Relaxed structures: In2TeSe

Sheets with different numbers of (001) layers were taken from layered In2TeSe, stacked as in the bulk. Indices refer to the conventional cell of the ordered crystal (Cm). Each sheet stands free in vacuum, and its atoms and in-plane lattice relaxed.

In2TeSe (Cm), relaxed in PBE+D3(BJ) (GPAW):
{"group": "Cm", "cell": {"a": 21.601, "b": 4.169, "c": 8.834, "beta": 105.17}, "sites": [["In", "2a", 0.128, 0.5, 0.6615], ["In", "2a", 0.1672, 0.5, 0.9871], ["In", "2a", 0.3005, 0, 0.6712], ["In", "2a", 0.3306, 0, 0.9972], ["In", "2a", 0.4626, 0.5, 0.6656], ["In", "2a", 0.4969, 0.5, 0.9922], ["Se", "2a", 0.057, 0, 0.5218], ["Se", "2a", 0.2913, 0.5, 0.1378], ["Se", "2a", 0.3935, 0, 0.5216], ["Te", "2a", 0.1285, 0, 0.1578], ["Te", "2a", 0.2253, 0.5, 0.4981], ["Te", "2a", 0.4608, 0, 0.1688]]}

A sheet of In2TeSe (Cm), 2 layers, relaxed in PBE+D3(BJ) (GPAW):
24
Lattice="10.9665 -0.006 0 -0.7902 4.0934 0 0 0 27.3054" pbc="T T F"
Te 6.948 1.341 6.444
Se 3.005 2.703 6.727
Se 10.154 4.083 6.708
In 9.359 1.807 7.891
In 5.349 3.156 7.934
In 2.283 0.441 7.972
In 9.26 1.787 10.67
In 5.437 3.172 10.722
In 2.297 0.443 10.751
Se 6.967 1.345 11.942
Te 10.052 4.063 12.146
Te 3.091 2.72 12.233
Te 9.182 1.773 15.068
Se 2.222 0.429 15.275
Se 5.26 3.138 15.302
In 4.528 0.874 16.543
In 0.647 2.248 16.473
In 7.585 3.587 16.54
In 4.527 0.874 19.335
In 0.563 2.232 19.253
In 7.687 3.607 19.313
Se 9.232 1.782 20.511
Te 2.113 0.408 20.757
Te 5.334 3.153 20.814
